Relaxed structures: LaAlO3

In LaAlO3, every La atom was replaced by Sc or Bi. Each began in the structure of LaAlO3, and the atoms and the lattice relaxed within its symmetry.

LaAlO3 (R-3c), relaxed in WC (Quantum ESPRESSO):
{"group": "R-3c", "cell": {"a": 5.366, "c": 13.076}, "sites": [["Al", "6b", 0, 0, 0], ["La", "6a", 0, 0, 0.25], ["O", "18e", 0, 0.4639, 0.25]]}

ScAlO3 (R-3c), unstable to distortion according to a learned potential, relaxed in HSE06 (VASP):
{"group": "R-3c", "cell": {"a": 5.118, "c": 12.457}, "sites": [["Al", "6b", 0, 0, 0], ["O", "18e", 0, 0.3965, 0.25], ["Sc", "6a", 0, 0, 0.25]]}

ScAlO3 (R-3c), unstable to distortion according to a learned potential, relaxed in WC (Quantum ESPRESSO):
{"group": "R-3c", "cell": {"a": 5.129, "c": 12.455}, "sites": [["Al", "6b", 0, 0, 0], ["O", "18e", 0, 0.3948, 0.25], ["Sc", "6a", 0, 0, 0.25]]}

BiAlO3 (R-3c), unstable to distortion according to a learned potential, relaxed in HSE06 (VASP):
{"group": "R-3c", "cell": {"a": 5.35, "c": 12.914}, "sites": [["Al", "6b", 0, 0, 0], ["Bi", "6a", 0, 0, 0.25], ["O", "18e", 0, 0.4421, 0.25]]}

BiAlO3 (R-3c), unstable to distortion according to a learned potential, relaxed in WC (SIESTA):
{"group": "R-3c", "cell": {"a": 5.377, "c": 12.984}, "sites": [["Al", "6b", 0, 0, 0], ["Bi", "6a", 0, 0, 0.25], ["O", "18e", 0, 0.4486, 0.25]]}
